Relaxed structures from a DFT study of InGaZnO4 (R3m) with Tl on 11.1% of the In sites (1.4×10²¹ cm⁻³); crystal with Ga and Zn in separate layers, periodic array of neutral dopants, at the undoped r2SCAN lattice

They can include metastable forms, forms that only their symmetry keeps from distorting, and reference structures, such as a clean host or a free molecule. Many lattices were held, and may come from another functional.

A doped cell (9 Ga, 8 In, 36 O, 1 Tl and 9 Zn atoms), relaxed in r2SCAN on the undoped crystal's lattice:
63
Lattice="-4.966 8.6013 0 9.932 0 0 4.966 -0.9557 -8.5883" pbc="T T T"
Zn 4.957 -0.947 -8.576
Zn 8.285 -0.947 -8.576
Zn 11.587 4.771 -8.582
O 1.655 6.69 -8.053
O 4.966 0.967 -8.037
O 8.275 0.967 -8.037
O 11.586 0.952 -8.037
O 3.314 3.823 -8.037
O 6.621 3.825 -8.039
O 9.927 3.823 -8.036
O 4.978 6.692 -8.032
O 8.263 6.692 -8.033
Ga 4.966 0.963 -6.067
Ga 8.275 0.963 -6.067
Ga 11.587 0.963 -6.069
O 3.311 1.915 -6.09
O 6.621 1.915 -6.083
O 9.93 1.915 -6.09
Ga 3.311 3.824 -6.066
Ga 6.62 3.824 -6.069
Ga 9.93 3.824 -6.065
O 1.654 4.782 -6.093
O 4.966 4.777 -6.091
O 8.275 4.777 -6.09
Ga 1.655 6.693 -6.07
Ga 4.964 6.689 -6.069
Ga 8.277 6.689 -6.069
O 0.002 7.65 -6.105
O 3.307 7.651 -6.105
O 6.621 7.649 -6.041
O 1.655 1.03 -4.119
O 4.965 0.958 -4.12
O 8.276 0.957 -4.12
O 0.003 3.827 -4.115
O 3.305 3.827 -4.116
O 6.62 3.825 -4.119
O -1.59 6.657 -4.124
O 1.655 6.691 -4.119
O 4.9 6.657 -4.124
In 6.621 1.915 -3.052
In 3.317 1.926 -3.038
In 9.924 1.926 -3.038
In 1.654 4.782 -3.039
In 4.957 4.768 -3.042
In 8.284 4.769 -3.042
In 0.014 7.648 -3.041
In 3.296 7.648 -3.041
Tl 6.621 7.649 -3.015
O 3.384 0.044 -1.953
O 6.621 0.008 -1.987
O 9.859 0.043 -1.954
O 1.655 2.875 -1.979
O 4.971 2.867 -1.983
O 8.271 2.867 -1.983
O 0.003 5.736 -1.978
O 3.306 5.735 -1.978
O 6.62 5.655 -1.958
Zn 6.621 0.004 -0.023
Zn 1.655 2.874 -0.014
Zn 4.966 2.87 -0.013
Zn 8.275 2.87 -0.013
Zn 0.002 5.735 -0.011
Zn 3.307 5.735 -0.012
